Relaxed structures: Cd3SeTe2

The Se and Te atoms of Cd3SeTe2 were arranged in different patterns on the sites that they share. All patterns used one cell of 12 atoms with 6 of these sites, and the atoms and the lattice relaxed.

Cd3SeTe2 (Cm), Cm order with 39% unlike pairs, relaxed in PBEsol (VASP):
{"group": "Cm", "cell": {"a": 14.906, "b": 4.506, "c": 12.671, "beta": 115.11}, "sites": [["Cd", "2a", 0.0045, 0, 0.997], ["Cd", "2a", 0.1681, 0.5, 0.8184], ["Cd", "2a", 0.1733, 0.5, 0.3467], ["Cd", "2a", 0.323, 0, 0.6574], ["Cd", "2a", 0.3365, 0, 0.1677], ["Cd", "2a", 0.4952, 0.5, 0.5129], ["Se", "2a", 0.1655, 0, 0.7038], ["Se", "2a", 0.3317, 0.5, 0.5483], ["Te", "2a", 0.0007, 0.5, 0.3848], ["Te", "2a", 0.1689, 0, 0.2137], ["Te", "2a", 0.3332, 0.5, 0.0354], ["Te", "2a", 0.4995, 0, 0.8638]]}

Cd3SeTe2 (Cm), relaxed in PBEsol (VASP):
{"group": "Cm", "cell": {"a": 14.913, "b": 4.503, "c": 6.34, "beta": 115.15}, "sites": [["Cd", "2a", 0.1729, 0.5, 0.6479], ["Cd", "2a", 0.3317, 0, 0.3368], ["Cd", "2a", 0.4905, 0.5, 0.9655], ["Se", "2a", 0.3317, 0.5, 0.5635], ["Te", "2a", 0.1663, 0, 0.9032], ["Te", "2a", 0.4971, 0, 0.2339]]}

Cd3SeTe2 (Cm), Cm order with 44% unlike pairs, relaxed in PBEsol (VASP):
{"group": "Cm", "cell": {"a": 14.912, "b": 4.502, "c": 12.693, "beta": 115.16}, "sites": [["Cd", "2a", 0.1572, 0.5, 0.8395], ["Cd", "2a", 0.1732, 0.5, 0.3509], ["Cd", "2a", 0.3349, 0, 0.1729], ["Cd", "2a", 0.3364, 0, 0.6728], ["Cd", "2a", 0.4891, 0.5, 0.5101], ["Cd", "2a", 0.4995, 0.5, 0.9939], ["Se", "2a", 0.3319, 0.5, 0.5552], ["Se", "2a", 0.496, 0, 0.8769], ["Te", "2a", 0.1649, 0, 0.7141], ["Te", "2a", 0.1651, 0, 0.2142], ["Te", "2a", 0.333, 0.5, 0.0429], ["Te", "2a", 0.4995, 0, 0.3864]]}
